Relaxed structures from a DFT study of Li on Si's site in Si (Fd-3m)

They can include metastable forms and reference structures, such as a clean host or a free molecule. Learned potentials proposed many of the starting structures, and made any amorphous part.

A periodic cell (LiSi53, charge -2, net moment 1 μB), relaxed in r2SCAN with forces of up to 0.17 eV/Å left:
54
Lattice="8.1665 -8.1665 0 8.1665 0 8.1665 0 -8.1665 8.1665" pbc="T T T"
Si 7.554 -6.212 1.98
Si 1.949 -0.597 1.992
Si 4.801 -3.347 2.064
Si 8.892 -10.164 3.415
Si 6.149 -7.419 3.415
Si 3.434 -4.714 3.434
Si 10.217 -6.096 4.739
Si 7.493 -8.817 4.759
Si 4.782 -6.096 4.792
Si 2.053 -3.364 4.792
Si 7.539 -3.394 4.767
Si 4.759 -0.609 4.773
Si 6.138 -10.175 6.142
Si 8.86 -7.453 6.129
Si 8.923 -12.923 6.162
Si 11.602 -10.172 6.154
Si 3.389 -7.392 6.16
Si 6.141 -4.713 6.153
Si 6.861 -1.284 6.832
Si 7.513 -11.556 7.48
Si 4.757 -8.8 7.479
Si 10.216 -8.818 7.493
Si 7.496 -6.097 7.493
Si 12.949 -6.058 7.504
Si 4.743 -3.405 7.541
Si 10.254 -3.364 7.502
Si 1.903 -6.243 7.569
Li 8.373 -16.114 8.37
Si 11.494 -12.989 8.782
Si 6.176 -12.916 8.884
Si 8.861 -10.191 8.867
Si 14.273 -10.205 8.89
Si 3.399 -10.137 8.883
Si 6.122 -7.453 8.866
Si 11.588 -7.45 8.858
Si 8.863 -4.724 8.858
Si 10.216 -11.594 10.196
Si 7.495 -8.819 10.218
Si 12.957 -8.803 10.232
Si 4.722 -6.098 10.198
Si 10.234 -6.079 10.225
Si 7.508 -3.357 10.231
Si 11.512 -15.651 11.535
Si 8.827 -12.974 11.529
Si 11.569 -10.19 11.549
Si 14.291 -12.911 11.553
Si 6.152 -10.162 11.632
Si 8.863 -7.453 11.584
Si 12.947 -11.532 12.921
Si 10.259 -8.802 12.932
Si 7.516 -6.055 12.934
Si 14.276 -15.557 14.267
Si 11.583 -12.897 14.292
Si 8.921 -10.206 14.264

A periodic cell (LiSi127, charge -1, net moment 2 μB), relaxed in r2SCAN with forces of up to 0.11 eV/Å left:
128
Lattice="10.8887 -10.8887 0 10.8887 0 10.8887 0 -10.8887 10.8887" pbc="T T T"
Si 7.477 -6.116 2.038
Si 4.771 -3.409 2.038
Si 10.065 -8.718 2.161
Si 2.168 -0.816 2.156
Si 11.559 -12.956 3.412
Si 8.815 -10.218 3.416
Si 6.122 -7.488 3.402
Si 3.4 -4.764 3.402
Si 10.209 -11.566 4.756
Si 7.466 -8.854 4.777
Si 12.926 -8.851 4.753
Si 4.76 -6.127 4.764
Si 10.213 -6.11 4.773
Si 2.034 -3.419 4.776
Si 7.488 -3.4 4.765
Si 4.777 -0.673 4.773
Si 11.571 -15.662 6.136
Si 8.847 -12.929 6.118
Si 14.289 -12.928 6.12
Si 6.113 -10.205 6.136
Si 11.567 -10.208 6.12
Si 3.401 -7.486 6.132
Si 8.847 -7.488 6.12
Si 6.123 -4.763 6.125
Si 10.207 -14.29 7.48
Si 7.485 -11.569 7.48
Si 12.928 -11.568 7.481
Si 4.755 -8.856 7.494
Si 10.208 -8.847 7.481
Si 15.649 -8.846 7.48
Si 2.031 -6.133 7.495
Si 7.487 -6.126 7.485
Si 12.93 -6.126 7.48
Si 4.761 -3.4 7.484
Si 10.217 -3.39 7.498
Si 7.495 -0.67 7.496
Si 8.85 -15.654 8.845
Si 14.292 -15.656 8.846
Si 6.123 -12.928 8.845
Si 11.569 -12.931 8.845
Si 17.017 -12.931 8.847
Si 8.845 -10.207 8.845
Si 14.29 -10.209 8.845
Si 6.119 -7.483 8.847
Si 11.567 -7.485 8.845
Si 8.844 -4.758 8.848
Si 11.607 -18.398 8.87
Si 3.381 -10.17 8.868
Si 10.223 -17.018 10.192
Si 7.487 -14.29 10.203
Si 12.93 -14.293 10.203
Si 4.76 -11.554 10.191
Si 10.208 -11.568 10.203
Si 15.653 -11.569 10.204
Si 18.375 -8.858 10.194
Si 7.483 -8.846 10.203
Si 12.928 -8.848 10.203
Si 4.772 -6.115 10.216
Si 10.207 -6.122 10.204
Si 15.649 -6.126 10.202
Si 7.476 -3.411 10.216
Si 12.917 -3.4 10.194
Si 2.023 -8.87 10.254
Si 10.221 -0.663 10.262
Si 8.825 -18.354 11.544
Si 14.29 -18.375 11.518
Si 3.422 -12.949 11.544
Si 19.732 -12.932 11.529
Si 6.123 -15.653 11.563
Si 11.566 -15.653 11.568
Si 17.013 -15.652 11.562
Si 8.847 -12.929 11.568
Si 14.29 -12.93 11.566
Si 6.124 -10.21 11.568
Si 11.568 -10.208 11.57
Si 17.012 -10.206 11.568
Si 8.845 -7.486 11.566
Si 14.289 -7.487 11.568
Si 11.569 -4.763 11.569
Li 11.576 -21.079 11.773
Si 12.944 -17.018 12.907
Si 10.209 -14.289 12.927
Si 15.652 -14.293 12.926
Si 7.487 -11.568 12.928
Si 12.93 -11.57 12.928
Si 18.374 -11.582 12.912
Si 4.759 -8.832 12.906
Si 10.205 -8.846 12.929
Si 15.649 -8.848 12.928
Si 7.483 -6.124 12.926
Si 12.928 -6.126 12.928
Si 10.194 -3.4 12.912
Si 14.313 -21.087 14.294
Si 11.577 -18.353 14.294
Si 17.012 -18.38 14.286
Si 8.848 -15.65 14.291
Si 14.285 -15.654 14.286
Si 19.738 -15.653 14.287
Si 6.125 -12.928 14.291
Si 11.567 -12.929 14.294
Si 17.011 -12.926 14.288
Si 8.847 -10.209 14.295
Si 14.288 -10.207 14.294
Si 11.568 -7.487 14.295
Si 15.652 -17.013 15.644
Si 18.373 -14.292 15.645
Si 12.93 -14.29 15.653
Si 10.209 -11.567 15.657
Si 15.649 -11.57 15.655
Si 7.487 -8.846 15.654
Si 12.928 -8.848 15.656
Si 10.206 -6.126 15.655
Si 17.022 -21.098 17.024
Si 14.288 -18.376 17.005
Si 19.744 -18.384 17.023
Si 17.012 -15.653 17.011
Si 11.566 -15.642 17.025
Si 8.847 -12.928 17.022
Si 14.281 -12.922 17.023
Si 11.568 -10.208 17.025
Si 18.375 -17.015 18.37
Si 15.65 -14.29 18.37
Si 12.927 -11.562 18.397
Si 10.214 -8.849 18.398
Si 17.012 -18.377 19.733
Si 14.287 -15.652 19.733
Si 19.76 -21.126 19.761
Si 11.539 -12.902 19.763

A periodic cell (LiSi127, charge -2, net moment 1 μB), relaxed in r2SCAN with forces of up to 0.11 eV/Å left:
128
Lattice="10.8887 -10.8887 0 10.8887 0 10.8887 0 -10.8887 10.8887" pbc="T T T"
Si 7.498 -6.14 2.032
Si 4.762 -3.405 2.034
Si 10.225 -8.86 2.09
Si 2.157 -0.793 2.19
Si 11.555 -12.951 3.427
Si 8.843 -10.174 3.41
Si 6.129 -7.487 3.409
Si 3.396 -4.759 3.409
Si 10.195 -11.56 4.76
Si 7.475 -8.86 4.776
Si 12.921 -8.834 4.762
Si 4.761 -6.125 4.765
Si 10.216 -6.117 4.776
Si 2.023 -3.418 4.784
Si 7.482 -3.404 4.764
Si 4.775 -0.666 4.783
Si 11.57 -15.666 6.143
Si 8.849 -12.931 6.13
Si 14.289 -12.932 6.126
Si 6.121 -10.203 6.133
Si 11.568 -10.209 6.125
Si 3.402 -7.486 6.134
Si 8.841 -7.485 6.128
Si 6.121 -4.765 6.133
Si 10.203 -14.3 7.491
Si 7.482 -11.571 7.487
Si 12.928 -11.57 7.488
Si 4.761 -8.862 7.485
Si 10.206 -8.847 7.486
Si 15.66 -8.844 7.492
Si 2.027 -6.138 7.497
Si 7.484 -6.128 7.496
Si 12.931 -6.124 7.489
Si 4.76 -3.403 7.495
Si 10.216 -3.409 7.48
Si 7.493 -0.67 7.493
Si 11.61 -18.405 8.871
Si 8.854 -15.669 8.862
Si 14.29 -15.664 8.853
Si 6.119 -12.929 8.855
Si 11.57 -12.937 8.853
Si 17.02 -12.933 8.853
Si 3.384 -10.162 8.854
Si 8.844 -10.208 8.853
Si 14.295 -10.211 8.853
Si 6.111 -7.486 8.852
Si 11.567 -7.487 8.854
Si 8.841 -4.755 8.853
Si 10.218 -17.046 10.21
Si 7.485 -14.297 10.206
Si 12.929 -14.301 10.213
Si 4.747 -11.552 10.192
Si 10.206 -11.572 10.21
Si 15.659 -11.57 10.213
Si 2.012 -8.893 10.234
Si 18.406 -8.86 10.211
Si 7.478 -8.846 10.208
Si 12.931 -8.848 10.211
Si 4.758 -6.128 10.229
Si 10.205 -6.12 10.209
Si 15.657 -6.127 10.206
Si 7.483 -3.403 10.229
Si 12.911 -3.388 10.191
Si 10.242 -0.665 10.216
Si 14.263 -18.397 11.513
Si 19.752 -12.907 11.51
Si 8.882 -18.412 11.604
Si 6.13 -15.661 11.577
Si 11.568 -15.67 11.574
Si 17.01 -15.655 11.558
Si 3.399 -12.928 11.559
Si 8.845 -12.936 11.576
Si 14.294 -12.936 11.574
Si 6.114 -10.21 11.571
Si 11.569 -10.211 11.577
Si 17.028 -10.21 11.574
Si 8.844 -7.486 11.572
Si 14.295 -7.487 11.577
Si 11.568 -4.755 11.571
Li 11.618 -21.177 11.658
Si 12.931 -17.043 12.923
Si 10.209 -14.3 12.931
Si 15.658 -14.298 12.933
Si 7.481 -11.568 12.93
Si 12.932 -11.575 12.935
Si 18.405 -11.57 12.921
Si 15.659 -8.851 12.931
Si 4.745 -8.834 12.91
Si 10.205 -8.846 12.934
Si 7.481 -6.121 12.928
Si 12.926 -6.122 12.929
Si 10.194 -3.384 12.908
Si 14.312 -21.083 14.318
Si 11.536 -18.369 14.301
Si 17.007 -18.381 14.285
Si 8.845 -15.659 14.297
Si 14.282 -15.663 14.283
Si 19.741 -15.646 14.284
Si 6.116 -12.927 14.296
Si 11.567 -12.936 14.298
Si 17.024 -12.921 14.281
Si 8.845 -10.211 14.3
Si 14.294 -10.209 14.298
Si 11.569 -7.486 14.3
Si 15.65 -17.016 15.649
Si 18.376 -14.289 15.648
Si 12.933 -14.299 15.655
Si 10.209 -11.571 15.659
Si 15.658 -11.575 15.654
Si 12.929 -8.851 15.659
Si 7.482 -8.844 15.655
Si 10.203 -6.123 15.655
Si 17.022 -21.101 17.029
Si 14.291 -18.377 17.021
Si 19.743 -18.385 17.024
Si 11.562 -15.655 17.021
Si 17.014 -15.655 17.013
Si 8.843 -12.934 17.02
Si 14.284 -12.925 17.02
Si 11.569 -10.211 17.03
Si 18.376 -17.017 18.375
Si 15.651 -14.292 18.372
Si 12.93 -11.571 18.395
Si 10.21 -8.852 18.398
Si 14.288 -15.649 19.744
Si 11.52 -12.923 19.734
Si 19.757 -21.141 19.753
Si 17.03 -18.384 19.752

A periodic cell (LiSi127, net moment 1 μB), relaxed in r2SCAN:
128
Lattice="10.8887 -10.8887 0 10.8887 0 10.8887 0 -10.8887 10.8887" pbc="T T T"
Si 7.489 -6.127 2.053
Si 4.774 -3.413 2.058
Si 10.094 -8.728 2.18
Si 2.231 -0.881 2.276
Si 8.825 -10.217 3.433
Si 6.128 -7.493 3.412
Si 3.4 -4.77 3.415
Si 11.548 -12.979 3.46
Si 10.206 -11.568 4.785
Si 7.474 -8.85 4.793
Si 12.929 -8.845 4.785
Si 4.767 -6.131 4.774
Si 10.209 -6.112 4.792
Si 2.046 -3.435 4.81
Si 7.49 -3.405 4.774
Si 4.791 -0.686 4.805
Si 8.843 -12.936 6.137
Si 14.294 -12.934 6.146
Si 6.117 -10.212 6.141
Si 11.571 -10.21 6.141
Si 3.401 -7.492 6.134
Si 8.846 -7.485 6.141
Si 6.126 -4.766 6.136
Si 11.564 -15.673 6.152
Si 10.207 -14.294 7.495
Si 7.484 -11.572 7.495
Si 12.932 -11.57 7.5
Si 4.758 -8.855 7.494
Si 10.209 -8.847 7.498
Si 15.656 -8.846 7.495
Si 2.04 -6.138 7.5
Si 7.484 -6.124 7.503
Si 12.932 -6.125 7.495
Si 4.77 -3.409 7.505
Si 10.214 -3.399 7.493
Si 7.499 -0.68 7.5
Si 11.574 -18.39 8.849
Si 3.383 -10.197 8.849
Si 8.845 -15.655 8.855
Si 14.291 -15.664 8.86
Si 6.119 -12.931 8.855
Si 11.57 -12.935 8.858
Si 17.025 -12.93 8.861
Si 8.844 -10.209 8.857
Si 14.296 -10.209 8.858
Si 6.113 -7.487 8.857
Si 11.569 -7.484 8.857
Si 8.848 -4.755 8.858
Si 10.219 -17.015 10.201
Si 7.485 -14.291 10.212
Si 12.932 -14.296 10.214
Si 4.76 -11.553 10.203
Si 10.209 -11.569 10.212
Si 15.658 -11.57 10.216
Si 1.98 -8.895 10.187
Si 18.377 -8.854 10.205
Si 7.482 -8.846 10.212
Si 12.931 -8.848 10.212
Si 4.752 -6.138 10.228
Si 10.206 -6.122 10.213
Si 15.653 -6.125 10.212
Si 7.496 -3.396 10.227
Si 12.919 -3.403 10.205
Si 10.232 -0.653 10.161
Si 14.248 -18.416 11.534
Si 19.77 -12.896 11.544
Si 8.846 -18.369 11.554
Si 6.129 -15.658 11.574
Si 11.568 -15.657 11.575
Si 17.014 -15.657 11.565
Si 3.419 -12.946 11.551
Si 8.848 -12.932 11.575
Si 14.295 -12.934 11.574
Si 6.124 -10.21 11.575
Si 11.57 -10.209 11.576
Si 17.018 -10.207 11.575
Si 8.843 -7.484 11.574
Si 14.293 -7.487 11.575
Si 11.57 -4.765 11.576
Li 11.626 -21.175 11.811
Si 12.937 -17.026 12.916
Si 10.21 -14.293 12.933
Si 15.659 -14.296 12.929
Si 7.487 -11.569 12.932
Si 12.934 -11.572 12.932
Si 18.389 -11.571 12.92
Si 4.752 -8.843 12.913
Si 10.207 -8.845 12.93
Si 15.655 -8.848 12.933
Si 7.482 -6.123 12.932
Si 12.931 -6.126 12.933
Si 10.205 -3.396 12.919
Si 14.332 -21.077 14.34
Si 17.004 -18.379 14.286
Si 11.584 -18.349 14.32
Si 8.854 -15.654 14.3
Si 14.292 -15.661 14.283
Si 19.737 -15.647 14.288
Si 6.13 -12.927 14.303
Si 11.57 -12.932 14.295
Si 17.024 -12.929 14.284
Si 8.847 -10.207 14.294
Si 14.293 -10.21 14.295
Si 11.569 -7.486 14.294
Si 12.934 -14.299 15.647
Si 15.662 -11.571 15.648
Si 7.481 -8.846 15.648
Si 10.208 -6.12 15.649
Si 15.652 -17.015 15.65
Si 18.376 -14.291 15.651
Si 10.208 -11.569 15.652
Si 12.932 -8.846 15.652
Si 17.032 -21.092 17.038
Si 14.297 -18.371 17.025
Si 19.732 -18.371 17.004
Si 17.014 -15.654 17.015
Si 11.575 -15.646 17.028
Si 8.853 -12.928 17.022
Si 14.295 -12.933 17.003
Si 11.569 -10.208 17.011
Si 18.376 -17.014 18.374
Si 15.652 -14.29 18.372
Si 12.94 -11.57 18.361
Si 10.206 -8.836 18.361
Si 19.751 -21.087 19.732
Si 17.017 -18.373 19.743
Si 14.293 -15.649 19.742
Si 11.574 -12.917 19.728

A periodic cell (LiSi127, charge -1, net moment 2 μB), relaxed in r2SCAN:
128
Lattice="10.8887 -10.8887 0 10.8887 0 10.8887 0 -10.8887 10.8887" pbc="T T T"
Si 7.48 -6.119 2.035
Si 4.768 -3.409 2.035
Si 10.155 -8.792 2.093
Si 2.158 -0.8 2.154
Si 11.555 -12.945 3.412
Si 8.839 -10.189 3.401
Si 6.124 -7.484 3.401
Si 3.398 -4.759 3.4
Si 10.2 -11.559 4.758
Si 7.477 -8.851 4.77
Si 12.918 -8.84 4.757
Si 4.758 -6.124 4.764
Si 10.214 -6.114 4.772
Si 2.031 -3.411 4.772
Si 7.485 -3.397 4.762
Si 4.772 -0.67 4.773
Si 11.566 -15.657 6.131
Si 8.845 -12.927 6.12
Si 14.29 -12.929 6.117
Si 6.118 -10.203 6.128
Si 11.567 -10.208 6.121
Si 3.4 -7.485 6.133
Si 8.845 -7.483 6.12
Si 6.123 -4.761 6.122
Si 10.2 -14.293 7.486
Si 7.481 -11.569 7.484
Si 12.929 -11.57 7.484
Si 4.762 -8.854 7.487
Si 10.205 -8.846 7.483
Si 15.652 -8.842 7.487
Si 2.03 -6.125 7.489
Si 7.483 -6.125 7.488
Si 12.928 -6.121 7.483
Si 4.76 -3.401 7.486
Si 10.213 -3.401 7.488
Si 7.488 -0.67 7.492
Si 14.291 -15.658 8.845
Si 6.122 -12.927 8.849
Si 11.569 -12.934 8.844
Si 17.017 -12.931 8.844
Si 8.843 -10.207 8.845
Si 14.293 -10.21 8.844
Si 6.116 -7.483 8.847
Si 11.566 -7.482 8.844
Si 8.843 -4.757 8.845
Si 11.587 -18.384 8.86
Si 8.847 -15.657 8.853
Si 3.39 -10.185 8.855
Si 10.209 -17.025 10.211
Si 7.482 -14.293 10.21
Si 12.93 -14.295 10.208
Si 4.756 -11.56 10.201
Si 10.207 -11.569 10.205
Si 15.655 -11.571 10.208
Si 18.387 -8.852 10.212
Si 2.06 -8.828 10.206
Si 7.481 -8.845 10.208
Si 12.929 -8.847 10.204
Si 4.772 -6.113 10.218
Si 10.205 -6.121 10.207
Si 15.653 -6.123 10.209
Si 7.478 -3.408 10.216
Si 12.918 -3.396 10.2
Si 10.201 -0.695 10.215
Si 14.29 -18.367 11.547
Si 19.731 -12.928 11.547
Si 8.843 -18.371 11.585
Si 6.124 -15.653 11.574
Si 11.567 -15.657 11.568
Si 17.013 -15.648 11.573
Si 3.415 -12.945 11.557
Si 8.846 -12.93 11.568
Si 14.291 -12.932 11.568
Si 6.12 -10.208 11.568
Si 11.568 -10.208 11.567
Si 17.016 -10.207 11.569
Si 8.844 -7.484 11.568
Si 14.29 -7.486 11.568
Si 11.568 -4.761 11.568
Li 11.606 -21.116 11.658
Si 12.929 -17.021 12.929
Si 10.21 -14.291 12.93
Si 15.65 -14.291 12.938
Si 7.485 -11.566 12.929
Si 12.93 -11.57 12.931
Si 18.381 -11.57 12.928
Si 4.759 -8.836 12.921
Si 10.206 -8.846 12.931
Si 15.651 -8.848 12.931
Si 7.483 -6.124 12.933
Si 12.927 -6.125 12.93
Si 10.196 -3.4 12.921
Si 14.303 -21.085 14.3
Si 11.548 -18.365 14.292
Si 17.013 -18.378 14.291
Si 8.846 -15.653 14.29
Si 14.282 -15.652 14.29
Si 19.737 -15.654 14.291
Si 6.118 -12.925 14.287
Si 11.568 -12.929 14.294
Si 17.013 -12.923 14.29
Si 8.847 -10.208 14.294
Si 14.289 -10.207 14.294
Si 11.568 -7.486 14.294
Si 15.651 -17.012 15.65
Si 12.927 -14.29 15.66
Si 18.37 -14.293 15.652
Si 10.209 -11.567 15.659
Si 15.65 -11.568 15.659
Si 7.486 -8.846 15.658
Si 12.928 -8.847 15.659
Si 10.205 -6.127 15.659
Si 17.019 -21.096 17.022
Si 14.287 -18.375 17.008
Si 19.743 -18.384 17.023
Si 17.01 -15.652 17.017
Si 11.561 -15.644 17.018
Si 8.846 -12.927 17.02
Si 14.281 -12.921 17.02
Si 11.569 -10.207 17.023
Si 18.375 -17.017 18.376
Si 15.647 -14.287 18.376
Si 12.924 -11.566 18.394
Si 10.211 -8.853 18.396
Si 17.019 -18.378 19.742
Si 14.287 -15.651 19.738
Si 11.54 -12.919 19.744
Si 19.749 -21.12 19.753

A periodic cell (LiSi127, charge +1, net moment 2 μB), relaxed in r2SCAN:
128
Lattice="10.8887 -10.8887 0 10.8887 0 10.8887 0 -10.8887 10.8887" pbc="T T T"
Si 10.239 -8.872 2.012
Si 7.499 -6.136 2.035
Si 4.773 -3.409 2.046
Si 2.131 -0.762 2.187
Si 11.552 -12.95 3.433
Si 8.877 -10.216 3.374
Si 6.134 -7.492 3.394
Si 3.402 -4.765 3.401
Si 7.501 -8.848 4.747
Si 10.21 -6.137 4.747
Si 10.204 -11.565 4.775
Si 12.93 -8.838 4.776
Si 4.771 -6.126 4.758
Si 2.047 -3.412 4.774
Si 7.489 -3.407 4.757
Si 4.776 -0.683 4.774
Si 11.559 -15.644 6.122
Si 8.841 -12.926 6.131
Si 14.29 -12.926 6.125
Si 6.136 -10.212 6.114
Si 11.572 -10.207 6.129
Si 3.402 -7.484 6.12
Si 8.856 -7.493 6.115
Si 6.128 -4.765 6.121
Si 10.206 -14.283 7.488
Si 7.485 -11.563 7.491
Si 12.931 -11.567 7.489
Si 4.778 -8.835 7.472
Si 10.211 -8.847 7.487
Si 15.647 -8.842 7.488
Si 2.048 -6.1 7.463
Si 7.491 -6.128 7.476
Si 12.928 -6.12 7.491
Si 4.765 -3.401 7.482
Si 10.197 -3.417 7.468
Si 7.462 -0.685 7.46
Si 11.544 -18.33 8.816
Si 8.84 -15.64 8.846
Si 14.29 -15.647 8.847
Si 11.57 -12.926 8.848
Si 17.01 -12.927 8.848
Si 3.408 -10.212 8.844
Si 8.85 -10.206 8.849
Si 14.29 -10.205 8.848
Si 6.131 -7.486 8.848
Si 11.57 -7.485 8.848
Si 8.848 -4.768 8.848
Si 6.12 -12.922 8.851
Si 2.175 -8.648 10.077
Si 9.996 -0.829 10.056
Si 10.201 -16.993 10.21
Si 7.483 -14.281 10.21
Si 12.932 -14.284 10.208
Si 4.767 -11.558 10.219
Si 10.211 -11.566 10.209
Si 15.648 -11.567 10.207
Si 7.492 -8.844 10.209
Si 12.93 -8.846 10.209
Si 18.357 -8.837 10.21
Si 4.782 -6.105 10.198
Si 10.208 -6.128 10.208
Si 15.645 -6.119 10.21
Si 7.466 -3.421 10.199
Si 12.922 -3.402 10.22
Li 0.884 -10.438 11.285
Si 8.875 -18.399 11.559
Si 14.324 -18.332 11.598
Si 6.134 -15.658 11.563
Si 17.01 -15.65 11.579
Si 11.572 -15.643 11.568
Si 19.693 -12.964 11.598
Si 3.404 -12.927 11.57
Si 8.85 -12.925 11.57
Si 14.291 -12.927 11.571
Si 6.134 -10.201 11.572
Si 11.57 -10.205 11.571
Si 17.007 -10.207 11.568
Si 8.848 -7.482 11.573
Si 14.29 -7.485 11.57
Si 11.565 -4.769 11.572
Si 12.929 -16.994 12.938
Si 10.211 -14.285 12.929
Si 15.65 -14.286 12.933
Si 7.491 -11.565 12.931
Si 12.93 -11.566 12.93
Si 18.359 -11.564 12.937
Si 4.777 -8.844 12.934
Si 10.209 -8.844 12.931
Si 15.649 -8.846 12.929
Si 7.486 -6.122 12.931
Si 12.93 -6.126 12.931
Si 10.209 -3.412 12.934
Si 14.316 -21.074 14.323
Si 11.581 -18.399 14.264
Si 17.015 -18.365 14.297
Si 8.855 -15.658 14.282
Si 19.729 -15.65 14.297
Si 14.293 -15.642 14.301
Si 6.129 -12.926 14.289
Si 11.57 -12.926 14.292
Si 17.007 -12.929 14.3
Si 8.847 -10.202 14.292
Si 14.291 -10.206 14.292
Si 11.566 -7.482 14.292
Si 10.207 -11.566 15.647
Si 12.93 -8.843 15.648
Si 15.652 -17.006 15.658
Si 12.929 -14.283 15.656
Si 18.372 -14.286 15.657
Si 15.647 -11.565 15.657
Si 7.486 -8.842 15.651
Si 10.206 -6.121 15.652
Si 17.006 -21.083 17.009
Si 14.291 -18.364 17.02
Si 19.729 -18.364 17.013
Si 11.576 -15.662 17.001
Si 17.01 -15.645 17.019
Si 8.847 -12.927 17.007
Si 14.288 -12.924 17.022
Si 11.565 -10.202 17.005
Si 18.371 -17.006 18.378
Si 15.649 -14.284 18.381
Si 12.92 -11.556 18.371
Si 10.207 -8.842 18.36
Si 19.69 -21.067 19.7
Si 17.004 -18.364 19.735
Si 14.286 -15.644 19.739
Si 11.576 -12.937 19.728

A periodic cell (LiSi127, charge -2, net moment 1 μB), relaxed in r2SCAN with forces of up to 0.19 eV/Å left:
128
Lattice="10.8887 -10.8887 0 10.8887 0 10.8887 0 -10.8887 10.8887" pbc="T T T"
Si 7.493 -6.135 2.029
Si 4.761 -3.403 2.031
Si 10.214 -8.854 2.054
Si 2.008 -0.655 2.066
Si 11.61 -12.931 3.407
Si 8.868 -10.208 3.394
Si 6.137 -7.494 3.403
Si 3.406 -4.761 3.407
Si 10.217 -11.585 4.759
Si 7.497 -8.868 4.76
Si 12.942 -8.86 4.759
Si 4.767 -6.133 4.762
Si 10.225 -6.138 4.762
Si 2.03 -3.411 4.772
Si 7.491 -3.409 4.762
Si 4.768 -0.672 4.772
Si 11.577 -15.654 6.127
Si 8.851 -12.93 6.132
Si 14.295 -12.937 6.122
Si 6.13 -10.207 6.126
Si 11.57 -10.213 6.123
Si 3.406 -7.489 6.133
Si 8.851 -7.494 6.12
Si 6.127 -4.769 6.126
Si 10.208 -14.3 7.492
Si 7.48 -11.576 7.496
Si 12.933 -11.575 7.487
Si 4.767 -8.864 7.488
Si 10.211 -8.854 7.49
Si 15.658 -8.85 7.491
Si 2.031 -6.119 7.478
Si 7.491 -6.133 7.488
Si 12.933 -6.123 7.496
Si 4.764 -3.405 7.492
Si 10.221 -3.409 7.488
Si 7.478 -0.673 7.479
Si 11.603 -18.37 8.844
Si 14.295 -15.664 8.849
Si 17.023 -12.937 8.849
Si 6.12 -7.489 8.849
Si 8.847 -4.762 8.849
Si 8.852 -15.66 8.862
Si 6.11 -12.921 8.869
Si 11.573 -12.937 8.851
Si 3.389 -10.175 8.869
Si 8.844 -10.21 8.854
Si 14.295 -10.215 8.851
Si 11.567 -7.487 8.854
Si 10.216 -17.034 10.211
Si 7.481 -14.295 10.214
Si 12.934 -14.301 10.214
Si 4.73 -11.567 10.229
Si 10.208 -11.576 10.213
Si 15.659 -11.576 10.214
Si 7.48 -8.85 10.216
Si 18.393 -8.859 10.211
Si 2.053 -8.8 10.195
Si 12.934 -8.85 10.213
Si 4.771 -6.125 10.225
Si 10.208 -6.123 10.217
Si 15.653 -6.124 10.214
Si 7.484 -3.412 10.226
Si 12.925 -3.373 10.229
Si 10.166 -0.693 10.202
Li 11.595 -21.117 11.492
Si 14.295 -18.378 11.547
Si 19.738 -12.937 11.547
Si 8.867 -18.398 11.592
Si 6.126 -15.657 11.583
Si 11.574 -15.667 11.574
Si 17.015 -15.656 11.566
Si 3.373 -12.906 11.63
Si 8.845 -12.935 11.578
Si 14.296 -12.938 11.574
Si 6.11 -10.208 11.576
Si 11.569 -10.211 11.574
Si 17.026 -10.216 11.574
Si 8.843 -7.486 11.575
Si 14.293 -7.487 11.578
Si 11.566 -4.753 11.576
Si 12.94 -17.031 12.934
Si 10.213 -14.3 12.933
Si 15.658 -14.3 12.94
Si 7.479 -11.57 12.935
Si 12.933 -11.575 12.936
Si 18.39 -11.582 12.933
Si 4.74 -8.855 12.941
Si 15.659 -8.856 12.933
Si 10.206 -8.848 12.938
Si 7.481 -6.125 12.941
Si 12.928 -6.122 12.935
Si 10.211 -3.385 12.941
Si 14.285 -21.143 14.294
Si 11.565 -18.397 14.284
Si 17.006 -18.385 14.293
Si 8.851 -15.668 14.291
Si 14.288 -15.658 14.298
Si 19.742 -15.651 14.293
Si 6.119 -12.937 14.296
Si 11.57 -12.935 14.299
Si 17.016 -12.93 14.298
Si 8.844 -10.212 14.299
Si 14.294 -10.212 14.299
Si 11.57 -7.487 14.3
Si 15.653 -17.018 15.663
Si 12.934 -14.294 15.666
Si 18.376 -14.296 15.662
Si 10.21 -11.571 15.662
Si 15.652 -11.576 15.667
Si 12.93 -8.852 15.662
Si 7.484 -8.848 15.664
Si 10.206 -6.127 15.665
Si 17.012 -21.108 17.016
Si 14.287 -18.382 17.02
Si 19.744 -18.387 17.029
Si 11.565 -15.66 17.015
Si 17.012 -15.655 17.027
Si 8.847 -12.937 17.021
Si 14.28 -12.922 17.037
Si 11.569 -10.21 17.03
Si 18.377 -17.02 18.386
Si 15.649 -14.291 18.39
Si 12.921 -11.564 18.411
Si 10.212 -8.855 18.403
Si 19.731 -21.137 19.735
Si 17.019 -18.384 19.751
Si 14.279 -15.641 19.758
Si 11.532 -12.92 19.758
